Computed properties of LaYGe3 (Cmcm)

The starting structure is a calculated one from the Alexandria database (agm005827911).

Our DFT code relaxed the cell in r2SCAN, with our DFT code's soft PAW datasets, plane waves to 500 eV, Gaussian smearing of 0.1 eV. That geometry also served for the hybrid HSE06 (our DFT code). A copy was also relaxed with PBEsol (our DFT code) and the machine-learned potential PET-MAD-S 1.6.

Computing times, on virtual CPUs of a shared AMD EPYC server
Method | k-points | One run
r2SCAN (our DFT code) | 8×7×7 | 76 s on 2 CPUs
r2SCAN (VASP) | 8×7×7 | not given
PBEsol (our DFT code) | 8×7×7 | 86 s on 1 CPU
r2SCAN (our DFT code, second run) | 8×7×7 | 90 s on 1 CPU
HSE06 (our DFT code) | 8×7×7 | 65 s on 16 CPUs
HISS (our DFT code) | 8×7×7 | 51 s on 16 CPUs
PET-MAD-S 1.6 | n/a | under 1 s on 1 CPU
One run is the wall time to compute the 10-atom cell from scratch, at fixed geometry with those k-points, plus any analysis of its bands, orbitals and charges, which differs between methods.

HSE06 tends to make a metal's bands too wide and its moments too large, so a GGA is often nearer to measurement. The density of states is a broadened average over interpolated bands, and can be 20% or more from the value at the Fermi level itself.

The crystal is orthorhombic (Cmcm). Its primitive cell in POSCAR format:
LaYGe3
1.0
0 0 -4.0123
-4.3765 0 0
-2.1883 13.4577 0
Ge Y La
6 2 2
Direct
0.75 0.6261 0.7478
0.25 0.3739 0.2522
0.75 0.5275 0.945
0.25 0.4725 0.055
0.75 0.3125 0.3751
0.25 0.6875 0.6249
0.75 0.2031 0.5937
0.25 0.7969 0.4063
0.75 0.9272 0.1456
0.25 0.0728 0.8544

Property | r2SCAN | HSE06 | PBEsol | PET-MAD-S 1.6
Formation energy (eV/atom) | −0.827 | n/a | −0.810 | −0.847
Volume per atom (Å³) | 23.63 | n/a | 22.76 | 23.42
Density of states at E_F (states/eV per atom) | 0.53 | 0.44 | 0.56 | n/a
Highest phonon at Γ (cm⁻¹) | n/a | n/a | 220 | 209

It has no band gap in r2SCAN. It has none in HSE06 or HISS either.

At 0 K, PBEsol finds a vibration that is very soft or unstable.